Relaxed structures: MnFeAlSb

A uniaxial stress strained MnFeAlSb along [001]. Positive strain is tensile. Indices refer to the conventional cell of the ordered crystal (P21). The atoms and the rest of the lattice relaxed, so that the only stress is the imposed one.

MnFeAlSb (P21), -3% uniaxial strain along [001], spin-polarized, relaxed in PBE (VASP):
{"group": "P2_1", "cell": {"a": 4.765, "b": 4.977, "c": 4.916, "beta": 90.11}, "sites": [["Al", "2a", 0.0923, 0.655, 0.3533], ["Fe", "2a", 0.3773, 0.3631, 0.6534], ["Mn", "2a", 0.1014, 0.1313, 0.1403], ["Sb", "2a", 0.4044, 0.8507, 0.8224]]}

MnFeAlSb (P21), -1.5% uniaxial strain along [001], spin-polarized, relaxed in PBE (VASP):
{"group": "P2_1", "cell": {"a": 4.838, "b": 4.956, "c": 4.893, "beta": 90.07}, "sites": [["Al", "2a", 0.0916, 0.6542, 0.3524], ["Fe", "2a", 0.3747, 0.3618, 0.6517], ["Mn", "2a", 0.1019, 0.1344, 0.1395], ["Sb", "2a", 0.4033, 0.8496, 0.8229]]}

MnFeAlSb (P21), +1.5% uniaxial strain along [001], spin-polarized, relaxed in PBE (VASP):
{"group": "P2_1", "cell": {"a": 4.852, "b": 4.927, "c": 4.986, "beta": 90.02}, "sites": [["Al", "2a", 0.3513, 0.3474, 0.0897], ["Fe", "2a", 0.3518, 0.1402, 0.6315], ["Mn", "2a", 0.1384, 0.8605, 0.1021], ["Sb", "2a", 0.1765, 0.652, 0.5981]]}

MnFeAlSb (P21), +3% uniaxial strain along [001], spin-polarized, relaxed in PBE (VASP):
{"group": "P2_1", "cell": {"a": 4.834, "b": 4.916, "c": 5.059, "beta": 90.07}, "sites": [["Al", "2a", 0.351, 0.152, 0.9114], ["Fe", "2a", 0.3536, 0.3589, 0.3645], ["Mn", "2a", 0.1377, 0.6419, 0.898], ["Sb", "2a", 0.1762, 0.8472, 0.4016]]}

MnFeAlSb (P21), +3% uniaxial strain along [001], other dimensions held, spin-polarized, relaxed in PBE (VASP):
{"group": "P2_1", "cell": {"a": 4.872, "b": 4.94, "c": 5.059, "beta": 90.04}, "sites": [["Al", "2a", 0.351, 0.348, 0.0886], ["Fe", "2a", 0.3541, 0.1403, 0.6363], ["Mn", "2a", 0.1382, 0.8596, 0.1012], ["Sb", "2a", 0.1765, 0.6522, 0.5977]]}
